Orthorhombic LiCo4Au2Cd from first principles

LiCo4Au2Cd was derived from LiPt4Au2Cd (Pmmm; itself made from Pt2CdZn by substitution) by replacing Pt by Co.

How was it computed?
VASP relaxed the cell in LDA, with PBE PAW potentials (Li_sv, Co, Cd, Au), a 520 eV cutoff, Gaussian smearing of 0.1 eV. A copy was also relaxed with the machine-learned potential PET-OMat-S.

Computing times, on virtual CPUs of a shared server
Method | k-points | One run
LDA (VASP) | 14×7×5 | 3.5 min on 4 CPUs
PET-OMat-S | n/a | under 1 s on 1 CPU
One run is the wall time to compute the 8-atom cell from scratch, at fixed geometry with those k-points, plus any analysis of its bands, orbitals and charges, which differs between methods.

A machine-learned potential finds that this structure, once disturbed, distorts and gains at least 131 meV per atom. The density of states is a broadened average over interpolated bands, and can be 20% or more from the value at the Fermi level itself. Bulk LiCo4Au2Cd was computed with parallel spins. At its relaxed geometry under LDA, one antiparallel start ends about 200 meV per magnetic atom higher, and no other order was tried.

Where are the atoms?
The crystal is orthorhombic (Pmmm). Its primitive cell in fractional coordinates:
a, b, c = 2.652, 5.228, 7.593 Å; α, β, γ = 90°, 90°, 90°
Li 0 0.5 0.5
Cd 0 0 0.5
Co 0.5 0.2701 0.2512
Co 0.5 0.2701 0.7488
Co 0.5 0.7299 0.2512
Co 0.5 0.7299 0.7488
Au 0 0 0
Au 0 0.5 0

What is known of its stability?
At 0 K, PET-OMat-S finds it unstable, with imaginary vibration at the zone centre (down to 49i cm⁻¹). In LDA it is unstable against its elements.

What does the calculation predict?
Property | Method and value
Formation energy (eV/atom) | LDA gives 0.324, PET-OMat-S gives 0.293
Spin moment per atom (μB) | LDA gives 0.75
Volume per atom (Å³) | LDA gives 13.16, PET-OMat-S gives 14.41
Bulk modulus (GPa) | PET-OMat-S gives 114
Density of states at E_F (states/eV per atom) | LDA gives 1.22

It has no band gap in LDA, and the states at the Fermi level are mainly Co d.